Relaxed structures: Si2CGe

In Si2CGe, every Si atom was replaced by Sn or Pb. Each began in the structure of Si2CGe, and the atoms and the lattice relaxed within its symmetry.

Pb2CGe (I-42d), relaxed in PBEsol (Quantum ESPRESSO):
{"group": "I-42d", "cell": {"a": 5.86, "c": 11.253}, "sites": [["C", "4a", 0, 0, 0], ["Ge", "4b", 0, 0, 0.5], ["Pb", "8d", 0.1926, 0.25, 0.125]]}
